Computed properties of PbSi5C5Sn (Cm)

PbSi5C5Sn was modelled from GeSi5C5Sn (Cm; itself made from SiC by substitution) by replacing Ge by Pb.

Structure relaxed by PBEsol in the program VASP. Relaxed separately: the machine-learned potential MACE-MPA-0.

Computing times, on virtual CPUs of a shared server
Method | k-points | One run
PBEsol (VASP) | 10×10×4 | not given
SCAN (GPAW) | 10×10×4 | 12 min on 8 CPUs
MACE-MPA-0 | n/a | under 1 s on 1 CPU
One run is the wall time to compute the 12-atom cell from scratch, at fixed geometry with those k-points, plus any analysis of its bands, orbitals and charges, which differs between methods.

An atom moved by 1.1 Å as the cell relaxed, so its bonds may not be those that it was built with. The cell's proportions changed by 36% as it relaxed. A machine-learned potential finds that this structure, once disturbed, distorts and gains at least 15 meV per atom. The density of states is a broadened average over interpolated bands, and can be 20% or more from the value at the Fermi level itself. The orbitals' densities at the program's own Fermi level add up to more than the PBEsol density of states. Two such values in three are over 10% too low, and some by half. The formation energy's elemental references include diamond-cubic C.

Monoclinic, Cm (No. 8), with a = 12.030 Å, b = 3.171 Å, c = 9.149 Å, β = 91.0°
C 2a (0.7418, 0, 0.610), 2a (0.6306, 0, 0.915), 2a (0.3617, 0, 0.930), 2a (0.4057, 0, 0.423), 2a (0.0316, 0, 0.653)
Si 2a (0.6069, 0, 0.709), 2a (0.2086, 0, 0.978), 2a (0.4978, 0, 0.040), 2a (0.9759, 0, 0.456), 2a (0.2721, 0, 0.506)
Pb 2a (0.1397, 0, 0.255)
Sn 2a (0.8777, 0, 0.775)

Method | Formation energy (eV/atom) | Volume per atom (Å³) | Bulk modulus (GPa) | Density of states within 0.4 eV of E_F (states/eV per atom)
PBEsol | 0.373 | 14.54 | n/a | 0.22
MACE-MPA-0 | 0.316 | 15.28 | 83 | n/a

It has no band gap in PBEsol.

At 0 K, MACE-MPA-0 finds it unstable, with imaginary vibration in a supercell of 24 atoms (down to 162i cm⁻¹). In PBEsol it is unstable against its elements.